Relaxed structures: SrMg2Rh2

Films of SrMg2Rh2 with (100) faces were cut to different thicknesses. Each has the bulk's composition, and bare surfaces. Indices refer to the conventional cell of the ordered crystal (P4/mbm). The in-plane lattice was held at the bulk's, and all atoms relaxed.

The (100) surface of SrMg2Rh2 (P4/mbm), 3.9 Å film, relaxed in r2SCAN:
5
Lattice="7.7965 0 0 0 3.0998 0 0 0 15.4099" pbc="T T F"
Mg 3.898 1.55 6.103
Sr 0 0 7.705
Rh 2.555 0 7.705
Rh 5.242 0 7.705
Mg 3.898 1.55 9.307

The (100) surface of SrMg2Rh2 (P4/mbm), 3.9 Å film, relaxed in PBEsol:
5
Lattice="7.7514 0 0 0 3.0754 0 0 0 15.4099" pbc="T T F"
Mg 3.876 1.538 6.083
Sr 0 0 7.705
Rh 2.541 0 7.705
Rh 5.21 0 7.705
Mg 3.876 1.538 9.327

The (100) surface of SrMg2Rh2 (P4/mbm), 7.8 Å film, relaxed in r2SCAN:
10
Lattice="7.7965 0 0 0 3.0998 0 0 0 19.2855" pbc="T T F"
Mg 4.725 1.55 6.664
Rh 2.686 0 6.813
Sr 0.121 0 7.589
Rh 5.18 0 8.745
Mg 2.88 1.55 8.949
Mg 6.778 1.55 10.337
Rh 1.282 0 10.541
Sr 4.019 0 11.696
Rh 6.585 0 12.473
Mg 0.827 1.55 12.622

The (100) surface of SrMg2Rh2 (P4/mbm), 7.8 Å film, relaxed in PBEsol:
10
Lattice="7.7514 0 0 0 3.0754 0 0 0 19.2855" pbc="T T F"
Mg 4.723 1.538 6.628
Rh 2.683 0 6.866
Sr 0.124 0 7.591
Rh 5.125 0 8.727
Mg 2.848 1.538 8.987
Mg 6.724 1.538 10.299
Rh 1.249 0 10.559
Sr 4 0 11.695
Rh 6.558 0 12.42
Mg 0.847 1.538 12.657

The (100) surface of SrMg2Rh2 (P4/mbm), 11.6 Å film, relaxed in r2SCAN:
15
Lattice="7.7965 0 0 0 3.0998 0 0 0 23.1611" pbc="T T F"
Rh 2.625 0 6.722
Mg 4.674 1.55 6.668
Sr 0.035 0 7.667
Rh 5.144 0 8.767
Mg 2.821 1.55 8.846
Rh 1.193 0 10.389
Mg 6.748 1.55 10.501
Sr 3.898 0 11.581
Mg 1.049 1.55 12.66
Rh 6.604 0 12.773
Mg 4.975 1.55 14.315
Rh 2.652 0 14.394
Sr 7.761 0 15.494
Rh 5.171 0 16.44
Mg 3.123 1.55 16.493

The (100) surface of SrMg2Rh2 (P4/mbm), 11.6 Å film, relaxed in PBEsol:
15
Lattice="7.7514 0 0 0 3.0754 0 0 0 23.1611" pbc="T T F"
Mg 4.665 1.538 6.666
Rh 2.607 0 6.756
Sr 0.041 0 7.693
Rh 5.11 0 8.777
Mg 2.803 1.538 8.876
Rh 1.177 0 10.406
Mg 6.692 1.538 10.493
Sr 3.876 0 11.581
Mg 1.06 1.538 12.668
Rh 6.574 0 12.755
Mg 4.948 1.538 14.286
Rh 2.641 0 14.384
Sr 7.71 0 15.468
Rh 5.145 0 16.405
Mg 3.087 1.538 16.495
